Relaxed structures: Mg2SnSiN4

In strained Mg2SnSiN4, one Si atom in 4 was replaced by Al or Sb. All runs used one cell of 32 atoms, in which the atoms and the lattice normal to the strained plane relaxed.

Mg2SnSiN4 (I-4), under -1.5% of biaxial strain in the (001) plane, relaxed in PBEsol (our DFT code):
{"group": "I-4", "cell": {"a": 4.642, "c": 8.974}, "sites": [["Mg", "2a", 0, 0, 0], ["Mg", "2c", 0, 0.5, 0.25], ["N", "8g", 0.2193, 0.7797, 0.6127], ["Si", "2b", 0, 0, 0.5], ["Sn", "2d", 0, 0.5, 0.75]]}

Mg2SnSiN4 (I-4), under -1.5% of biaxial strain in the (001) plane, relaxed in vdW-DF3-opt1 (Quantum ESPRESSO):
{"group": "I-4", "cell": {"a": 4.642, "c": 9.024}, "sites": [["Mg", "2a", 0, 0, 0], ["Mg", "2c", 0, 0.5, 0.25], ["N", "8g", 0.2196, 0.2214, 0.3876], ["Si", "2b", 0, 0, 0.5], ["Sn", "2d", 0, 0.5, 0.75]]}

Mg2SnSiN4 (I-4), under -1.5% of biaxial strain in the (001) plane, relaxed in HISS (our DFT code):
{"group": "I-4", "cell": {"a": 4.642, "c": 8.823}, "sites": [["Mg", "2a", 0, 0, 0], ["Mg", "2c", 0, 0.5, 0.25], ["N", "8g", 0.2156, 0.7787, 0.6133], ["Si", "2b", 0, 0, 0.5], ["Sn", "2d", 0, 0.5, 0.75]]}

Al substituting for Si in Mg2SnSiN4 (I-4), under -1.5% of biaxial strain in the (001) plane, 1 in 4, spin-polarized, relaxed in PBEsol (our DFT code):
{"group": "I-4", "cell": {"a": 6.565, "c": 18.205}, "sites": [["Al", "2b", 0, 0, 0.5], ["Mg", "4e", 0, 0, 0.2522], ["Mg", "4f", 0, 0.5, 0.0007], ["Mg", "8g", 0.2483, 0.2484, 0.8736], ["N", "8g", 0.0002, 0.2307, 0.4388], ["N", "8g", 0.0002, 0.7231, 0.196], ["N", "8g", 0.0007, 0.781, 0.9435], ["N", "8g", 0.0021, 0.2825, 0.6934], ["Si", "2a", 0, 0, 0], ["Si", "2c", 0, 0.5, 0.25], ["Si", "2d", 0, 0.5, 0.75], ["Sn", "8g", 0.2461, 0.2495, 0.1261]]}

Al substituting for Si in Mg2SnSiN4 (I-4), under -1.5% of biaxial strain in the (001) plane, 1 in 4, spin-polarized, relaxed in HISS (our DFT code):
{"group": "I-4", "cell": {"a": 6.565, "c": 17.96}, "sites": [["Al", "2b", 0, 0, 0.5], ["Mg", "4e", 0, 0, 0.2526], ["Mg", "4f", 0, 0.5, 0], ["Mg", "8g", 0.2479, 0.2484, 0.8729], ["N", "8g", 0.0018, 0.2782, 0.1957], ["N", "8g", 0.0026, 0.7823, 0.9431], ["N", "8g", 0.0028, 0.773, 0.4373], ["N", "8g", 0.0043, 0.2837, 0.6933], ["Si", "2a", 0, 0, 0], ["Si", "2c", 0, 0.5, 0.25], ["Si", "2d", 0, 0.5, 0.75], ["Sn", "8g", 0.2459, 0.2467, 0.127]]}

Sb substituting for Si in Mg2SnSiN4 (I-4), under -1.5% of biaxial strain in the (001) plane, 1 in 4, relaxed in PBEsol (our DFT code):
{"group": "I-4", "cell": {"a": 6.565, "c": 18.558}, "sites": [["Mg", "4e", 0, 0, 0.2543], ["Mg", "4f", 0, 0.5, 0.5007], ["Mg", "8g", 0.2434, 0.2471, 0.8709], ["N", "8g", 0.0007, 0.2462, 0.4347], ["N", "8g", 0.0008, 0.2187, 0.9433], ["N", "8g", 0.0025, 0.7246, 0.1975], ["N", "8g", 0.0031, 0.2832, 0.6936], ["Sb", "2b", 0, 0, 0.5], ["Si", "2a", 0, 0, 0], ["Si", "2c", 0, 0.5, 0.25], ["Si", "2d", 0, 0.5, 0.75], ["Sn", "8g", 0.2413, 0.2415, 0.1287]]}

Sb substituting for Si in Mg2SnSiN4 (I-4), under -1.5% of biaxial strain in the (001) plane, 1 in 4, relaxed in vdW-DF3-opt1 (Quantum ESPRESSO):
{"group": "I-4", "cell": {"a": 6.565, "c": 18.669}, "sites": [["Mg", "4e", 0, 0, 0.2544], ["Mg", "4f", 0, 0.5, 0.5006], ["Mg", "8g", 0.2432, 0.2472, 0.8709], ["N", "8g", 0.0018, 0.2826, 0.6936], ["N", "8g", 0.0021, 0.2484, 0.4345], ["N", "8g", 0.0023, 0.2196, 0.9435], ["N", "8g", 0.0042, 0.7255, 0.1978], ["Sb", "2b", 0, 0, 0.5], ["Si", "2a", 0, 0, 0], ["Si", "2c", 0, 0.5, 0.25], ["Si", "2d", 0, 0.5, 0.75], ["Sn", "8g", 0.2409, 0.2414, 0.1288]]}
